Relaxed structures: WMoSeTe3

In WMoSeTe3, a fraction x of the Se atoms was replaced by S. Every composition used one cell of 12 atoms with 2 of these sites, and the atoms and the lattice relaxed.

WMoSeTe3 (Pm), relaxed in rev-vdW-DF2 (VASP):
{"group": "Pm", "cell": {"a": 6.014, "b": 3.476, "c": 13.955, "beta": 90.79}, "sites": [["Mo", "1a", 0.3311, 0, 0.7442], ["Mo", "1b", 0.8189, 0.5, 0.7448], ["Se", "1a", 0.6559, 0, 0.6288], ["Se", "1b", 0.8441, 0.5, 0.372], ["Te", "1a", 0.3381, 0, 0.1251], ["Te", "1a", 0.3479, 0, 0.3868], ["Te", "1a", 0.6631, 0, 0.8788], ["Te", "1b", 0.1522, 0.5, 0.6136], ["Te", "1b", 0.1621, 0.5, 0.8746], ["Te", "1b", 0.8367, 0.5, 0.1203], ["W", "1a", 0.6821, 0, 0.2552], ["W", "1b", 0.168, 0.5, 0.2558]]}
